Relaxed structures: MoAlN2

Films of MoAlN2 with (11-20) faces were cut to different thicknesses. Each has the bulk's composition, and bare surfaces. Indices refer to the conventional cell of the ordered crystal (P3m1). The in-plane lattice was held at the bulk's, and all atoms relaxed.

MoAlN2 (P3m1), relaxed in r2SCAN:
{"group": "P3m1", "cell": {"a": 2.994, "c": 5.733}, "sites": [["Al", "1a", 0, 0, 0.9998], ["Mo", "1c", "2/3", "1/3", 0.469], ["N", "1a", 0, 0, 0.6712], ["N", "1c", "2/3", "1/3", 0.1103]]}

The (11-20) surface of MoAlN2 (P3m1), 4.5 Å film, relaxed in r2SCAN:
12
Lattice="5.7339 0 0 0 5.185 0 0 0 15.9869" pbc="T T F"
N 1.937 2.534 6.39
N 4.982 4.289 6.431
Al 0.14 2.718 6.597
Mo 3.085 4.136 6.802
N 1.835 0.094 7.993
N 5.097 1.746 7.993
Mo 2.949 1.92 7.993
Al 5.659 5.182 7.993
Mo 3.085 4.136 9.185
Al 0.14 2.718 9.39
N 1.937 2.534 9.596
N 4.982 4.289 9.555

The (11-20) surface of MoAlN2 (P3m1), 4.5 Å film, relaxed in PBEsol:
12
Lattice="5.72 0 0 0 5.1725 0 0 0 15.9869" pbc="T T F"
N 1.946 2.532 6.401
N 4.961 4.284 6.418
Al 0.136 2.703 6.592
Mo 3.081 4.132 6.804
N 1.839 0.101 7.993
N 5.063 1.738 7.993
Mo 2.95 1.91 7.993
Al 5.643 5.16 7.993
Mo 3.081 4.132 9.183
Al 0.136 2.703 9.395
N 1.946 2.532 9.586
N 4.961 4.284 9.569

The (11-20) surface of MoAlN2 (P3m1), 6.0 Å film, relaxed in r2SCAN:
16
Lattice="5.7339 0 0 0 5.185 0 0 0 17.4803" pbc="T T F"
N 1.985 2.586 6.431
N 4.938 4.25 6.47
Al 0.197 2.747 6.633
Mo 3.064 4.112 6.839
Al 5.644 0.011 7.939
N 5.141 1.76 7.924
N 1.812 0.05 7.952
Mo 3.017 1.767 8.068
Mo 3.017 4.36 9.412
N 1.812 2.643 9.528
Al 5.644 2.603 9.541
N 5.141 4.353 9.557
Mo 3.064 1.52 10.641
Al 0.197 0.155 10.847
N 4.938 1.657 11.01
N 1.985 5.178 11.049

The (11-20) surface of MoAlN2 (P3m1), 6.0 Å film, relaxed in PBEsol:
16
Lattice="5.72 0 0 0 5.1725 0 0 0 17.4803" pbc="T T F"
N 1.997 2.572 6.444
N 4.916 4.244 6.46
Al 0.2 2.741 6.632
Mo 3.055 4.111 6.845
Al 5.628 0.005 7.942
N 5.109 1.756 7.92
N 1.815 0.053 7.965
Mo 3.016 1.76 8.063
Mo 3.016 4.346 9.417
N 1.815 2.639 9.515
Al 5.628 2.592 9.539
N 5.109 4.342 9.561
Mo 3.055 1.525 10.635
Al 0.2 0.154 10.849
N 4.916 1.658 11.02
N 1.997 5.158 11.037

The (11-20) surface of MoAlN2 (P3m1), 7.5 Å film, relaxed in r2SCAN:
20
Lattice="5.7339 0 0 0 5.185 0 0 0 18.9737" pbc="T T F"
N 1.973 2.568 6.438
N 4.935 4.247 6.45
Al 0.178 2.735 6.608
Mo 3.063 4.093 6.811
Al 5.699 0.005 7.923
N 1.871 0.054 7.902
N 5.122 1.736 7.896
Mo 3.001 1.799 8.086
N 1.817 2.595 9.487
Al 5.626 2.585 9.487
Mo 3.042 4.373 9.487
N 5.193 4.366 9.487
Mo 3.001 1.799 10.888
Al 5.699 0.005 11.051
N 1.871 0.054 11.071
N 5.122 1.736 11.078
Mo 3.063 4.093 12.163
Al 0.178 2.735 12.366
N 1.973 2.568 12.535
N 4.935 4.247 12.524

The (11-20) surface of MoAlN2 (P3m1), 7.5 Å film, relaxed in PBEsol:
20
Lattice="5.72 0 0 0 5.1725 0 0 0 18.9737" pbc="T T F"
N 4.911 4.242 6.443
N 1.983 2.555 6.45
Al 0.178 2.727 6.606
Mo 3.051 4.096 6.818
N 1.88 0.062 7.927
N 5.093 1.729 7.894
Al 5.688 5.171 7.925
Mo 3.003 1.802 8.076
N 1.817 2.586 9.487
Al 5.615 2.574 9.487
Mo 3.034 4.338 9.487
N 5.157 4.354 9.487
Mo 3.003 1.802 10.898
N 1.88 0.062 11.047
Al 5.688 5.171 11.049
N 5.093 1.729 11.079
Mo 3.051 4.096 12.156
Al 0.178 2.727 12.368
N 1.983 2.555 12.523
N 4.911 4.242 12.531

The (11-20) surface of MoAlN2 (P3m1), 9.0 Å film, relaxed in r2SCAN:
24
Lattice="5.7339 0 0 0 5.185 0 0 0 20.4672" pbc="T T F"
N 1.96 2.588 6.414
N 4.955 4.271 6.409
Al 0.157 2.732 6.586
Mo 3.066 4.145 6.777
Al 5.724 0 7.896
N 1.911 0.096 7.924
N 5.098 1.725 7.888
Mo 2.986 1.945 8.039
Mo 3.022 4.225 9.36
N 5.132 4.319 9.436
Al 5.691 2.56 9.495
N 1.862 2.504 9.597
N 1.862 5.096 10.871
N 5.132 1.726 11.031
Al 5.691 5.153 10.972
Mo 3.022 1.633 11.107
Mo 2.986 4.537 12.428
N 1.911 2.689 12.543
Al 5.724 2.593 12.572
N 5.098 4.317 12.579
Mo 3.066 1.553 13.69
Al 0.157 0.14 13.881
N 4.955 1.678 14.058
N 1.96 5.181 14.054

The (11-20) surface of MoAlN2 (P3m1), 9.0 Å film, relaxed in PBEsol:
24
Lattice="5.72 0 0 0 5.1725 0 0 0 20.4672" pbc="T T F"
N 1.966 2.578 6.443
N 4.923 4.262 6.404
Al 0.153 2.725 6.586
Mo 3.052 4.137 6.8
N 1.908 0.101 7.939
N 5.07 1.723 7.89
Al 5.701 5.17 7.896
Mo 2.982 1.911 8.056
Mo 3.036 4.239 9.39
N 5.115 4.309 9.439
Al 5.685 2.551 9.491
N 1.872 2.502 9.597
N 1.872 5.089 10.871
N 5.115 1.723 11.028
Al 5.685 5.138 10.976
Mo 3.036 1.652 11.077
Mo 2.982 4.498 12.411
N 1.908 2.687 12.528
Al 5.701 2.584 12.571
N 5.07 4.309 12.577
Mo 3.052 1.55 13.668
Al 0.153 0.138 13.881
N 1.966 5.164 14.025
N 4.923 1.676 14.064
